Computed properties of Zr3TiSi4O16 (C2)

This crystal was derived from ZrSiO4 (I41/a) by replacing 25% of the Zr by Ti in an ordered pattern.

Method
We optimised the atoms and lattice with plane-wave r2SCAN in VASP, keeping the symmetry. We then ran the hybrid HSE06 (VASP) on the result. For comparison we relaxed it with PBEsol (Quantum ESPRESSO).

Computing times, on virtual CPUs of a shared Intel Xeon server
Method | k-points | One run
r2SCAN (VASP) | 4×4×3 | not given
r2SCAN (GPAW) | 4×4×3 | 28 min on 8 CPUs
PBEsol (Quantum ESPRESSO) | 4×4×3 | not given
LAK (VASP) | 4×4×3 | not given
TASK (VASP) | 4×4×3 | not given
HSE06 (VASP) | 2×2×2 | not given
One run is the wall time to compute the 24-atom cell from scratch, at fixed geometry with those k-points, plus any analysis of its bands, orbitals and charges, which differs between methods.

Structure
data_Zr3TiSi4O16
_symmetry_space_group_name_H-M 'C2'
_symmetry_Int_Tables_number 5
_cell_length_a 6.646
_cell_length_b 10.459
_cell_length_c 6.646
_cell_angle_alpha 90
_cell_angle_beta 90.01
_cell_angle_gamma 90
loop_
_atom_site_label
_atom_site_fract_x
_atom_site_fract_y
_atom_site_fract_z
O1 0.0394 0.6711 0.2957
O2 0.0429 0.1716 0.8045
O3 0.2826 0.0723 0.0489
O4 0.2088 0.0793 0.4513
O5 0.0475 0.4206 0.2088
O6 0.4501 0.4278 0.2827
O7 0.2045 0.3282 0.5413
O8 0.1951 0.8294 0.0407
Si1 0 0.499 0
Si2 0 0.0012 0.5
Si3 0.2485 0.7501 0.2481
Ti1 0 0.9991 0
Zr1 0 0.5003 0.5
Zr2 0.2473 0.2498 0.2464

Stability
At 0 K, the machine-learned potential MACE-MPA-0+D3(BJ) finds no imaginary vibration at the zone centre. Its r2SCAN energy of mixing from ZrSiO4 and TiSiO4 in the I41/a structure is +13 meV/atom.

Properties
Method | Band gap (eV) | Formation energy (eV/atom) | Volume per atom (Å³) | Harmonic-mean hole mass (m_e)
r2SCAN | 2.79 | −3.299 | 9.62 | 1.58
HSE06 | 4.04 | n/a | n/a | n/a
PBEsol | 2.51 | −3.103 | 9.54 | 1.49

In r2SCAN the gap is nearly direct in this ordered cell; the valence edge is mainly O p; the conduction edge is mainly Ti d.